Relaxed structures: HfTa2Si6

One point defect at a time was put into HfTa2Si6: Hf vacancy; Ta vacancy; N interstitial. The perfect cell has 36 atoms. Its lattice was held, and the atoms relaxed.

A neutral Hf vacancy in HfTa2Si6 (C222), 36-atom cell, relaxed in r2SCAN:
{"group": "F222", "cell": {"a": 9.685, "b": 13.272, "c": 16.662}, "sites": [["Hf", "4a", 0, 0, 0], ["Hf", "8i", 0.25, 0.0008, 0.25], ["Si", "8g", 0, 0, 0.1718], ["Si", "8g", 0, 0, 0.3308], ["Si", "16k", 0.1165, 0.1621, 0.4612], ["Si", "16k", 0.1183, 0.1667, 0.7908], ["Si", "16k", 0.1188, 0.1683, 0.2918], ["Si", "16k", 0.1315, 0.1685, 0.9605], ["Si", "16k", 0.2432, 0.0015, 0.5748], ["Ta", "16k", 0.1262, 0.169, 0.6259], ["Ta", "16k", 0.1293, 0.1656, 0.1241]]}

A neutral Hf vacancy in HfTa2Si6 (C222), 36-atom cell, relaxed in PBEsol:
{"group": "F222", "cell": {"a": 9.639, "b": 13.256, "c": 16.594}, "sites": [["Hf", "4a", 0, 0, 0], ["Hf", "8i", 0.25, 0.0007, 0.25], ["Si", "8g", 0, 0, 0.1712], ["Si", "8g", 0, 0, 0.3319], ["Si", "16k", 0.1167, 0.1616, 0.4609], ["Si", "16k", 0.1191, 0.1666, 0.791], ["Si", "16k", 0.1196, 0.1683, 0.2918], ["Si", "16k", 0.1307, 0.1686, 0.9604], ["Si", "16k", 0.2439, 0.0017, 0.5758], ["Ta", "16k", 0.1261, 0.1688, 0.6259], ["Ta", "16k", 0.1294, 0.1656, 0.1241]]}

A neutral Ta vacancy in HfTa2Si6 (C222), 36-atom cell, relaxed in r2SCAN:
{"group": "C2", "cell": {"a": 9.685, "b": 13.272, "c": 9.636, "beta": 120.17}, "sites": [["Hf", "4c", 0.2468, 0.4987, 0.2455], ["Hf", "4c", 0.2494, 0.0007, 0.2548], ["Si", "4c", 0.0737, 0.0044, 0.4165], ["Si", "4c", 0.0747, 0.3267, 0.6546], ["Si", "4c", 0.0778, 0.9996, 0.9062], ["Si", "4c", 0.0787, 0.8307, 0.6692], ["Si", "4c", 0.0792, 0.5008, 0.904], ["Si", "4c", 0.0794, 0.3314, 0.1695], ["Si", "4c", 0.0796, 0.5007, 0.4052], ["Si", "4c", 0.0798, 0.8318, 0.1709], ["Si", "4c", 0.1583, 0.169, 0.335], ["Si", "4c", 0.1587, 0.6681, 0.3321], ["Si", "4c", 0.1592, 0.1678, 0.8305], ["Si", "4c", 0.1601, 0.6681, 0.8309], ["Ta", "2a", 0, 0.1662, 0], ["Ta", "2a", 0, 0.6669, 0], ["Ta", "2b", 0, 0.6656, 0.5], ["Ta", "4c", 0.2473, 0.8348, 0.4998], ["Ta", "4c", 0.2496, 0.3341, 0.9973]]}

A neutral Ta vacancy in HfTa2Si6 (C222), 36-atom cell, relaxed in PBEsol:
{"group": "C2", "cell": {"a": 9.639, "b": 13.256, "c": 9.595, "beta": 120.15}, "sites": [["Hf", "4c", 0.247, 0.4985, 0.2455], ["Hf", "4c", 0.2493, 0.0007, 0.2547], ["Si", "4c", 0.0748, 0.0054, 0.4178], ["Si", "4c", 0.0758, 0.3265, 0.6551], ["Si", "4c", 0.0785, 0.9995, 0.9077], ["Si", "4c", 0.079, 0.8311, 0.6688], ["Si", "4c", 0.0798, 0.3315, 0.1692], ["Si", "4c", 0.0799, 0.5007, 0.9052], ["Si", "4c", 0.08, 0.5005, 0.4064], ["Si", "4c", 0.0807, 0.8319, 0.1707], ["Si", "4c", 0.16, 0.169, 0.3352], ["Si", "4c", 0.1607, 0.1674, 0.8308], ["Si", "4c", 0.1607, 0.668, 0.8309], ["Si", "4c", 0.1615, 0.6679, 0.3331], ["Ta", "2a", 0, 0.1662, 0], ["Ta", "2a", 0, 0.6668, 0], ["Ta", "2b", 0, 0.6657, 0.5], ["Ta", "4c", 0.2473, 0.835, 0.5], ["Ta", "4c", 0.2495, 0.3339, 0.997]]}

A neutral N interstitial in HfTa2Si6 (C222), 36-atom cell, relaxed in r2SCAN:
37
Lattice="-4.8423 0 -6.6359 4.8423 0 -6.6359 -4.8423 -8.3308 0" pbc="T T T"
Ta -3.667 -6.223 -11.064
Si -3.595 -3.507 -11.108
Si -1.289 -4.825 -11.045
Ta -1.287 -2.066 -11.015
Si 1.168 -0.635 -10.949
Ta -3.664 -2.062 -9.042
Si -3.741 -7.617 -8.864
Si -3.603 -4.816 -8.892
Si -1.181 -0.641 -8.867
Ta -6.086 -6.227 -8.834
Ta -1.243 -6.227 -8.841
Si -1.316 -3.478 -8.849
Ta 1.178 -2.062 -8.812
N -3.664 -2.062 -7.021
Hf -2.465 -8.297 -6.661
Si -0.016 -6.994 -6.653
Si -2.471 -5.46 -6.653
Hf -0.021 -4.158 -6.661
Si 2.416 -2.833 -6.652
Si -0.06 -1.291 -6.652
Si -4.899 -7.007 -6.624
Si -7.273 -5.447 -6.624
Hf -4.841 -4.079 -6.631
Hf -2.488 -0.044 -6.631
Si -2.363 -3.013 -6.395
Si -4.966 -1.11 -6.395
Si 1.108 -0.616 -4.472
Si -6.04 -7.63 -4.41
Si -1.219 -7.614 -4.399
Ta -3.662 -6.232 -4.429
Si -1.268 -4.84 -4.399
Ta -1.199 -2.057 -4.379
Si -3.655 -3.489 -4.313
Si -3.726 -7.639 -2.256
Si -3.588 -4.837 -2.228
Si -1.305 -3.483 -2.231
Si -1.171 -0.645 -2.213

A neutral N interstitial in HfTa2Si6 (C222), 36-atom cell, relaxed in PBEsol:
37
Lattice="-4.8193 0 -6.628 4.8193 0 -6.628 -4.8193 -8.297 0" pbc="T T T"
Ta -3.649 -6.199 -11.054
Si -3.585 -3.489 -11.092
Si -1.273 -4.807 -11.035
Ta -1.28 -2.059 -11
Si 1.163 -0.642 -10.941
Ta -3.647 -2.053 -9.018
Si -3.715 -7.584 -8.855
Si -3.594 -4.799 -8.879
Si -1.184 -0.643 -8.853
Ta -6.057 -6.202 -8.825
Ta -1.237 -6.202 -8.833
Si -1.299 -3.458 -8.833
Ta 1.172 -2.053 -8.799
N -3.647 -2.053 -7.007
Hf -2.463 -8.257 -6.652
Hf -0.012 -4.147 -6.652
Si -4.881 -6.967 -6.616
Si -0.017 -6.952 -6.646
Si -2.458 -5.452 -6.646
Si -7.233 -5.437 -6.616
Hf -4.81 -4.049 -6.624
Si 2.403 -2.808 -6.64
Si -0.059 -1.299 -6.64
Hf -2.484 -0.058 -6.624
Si -2.326 -2.999 -6.402
Si -4.968 -1.108 -6.402
Si 1.11 -0.618 -4.464
Si -6.021 -7.597 -4.407
Si -1.221 -7.582 -4.395
Ta -3.645 -6.204 -4.426
Si -1.254 -4.822 -4.395
Ta -1.194 -2.048 -4.372
Si -3.638 -3.465 -4.313
Si -3.7 -7.605 -2.251
Si -3.579 -4.819 -2.227
Si -1.291 -3.464 -2.225
Si -1.176 -0.649 -2.205
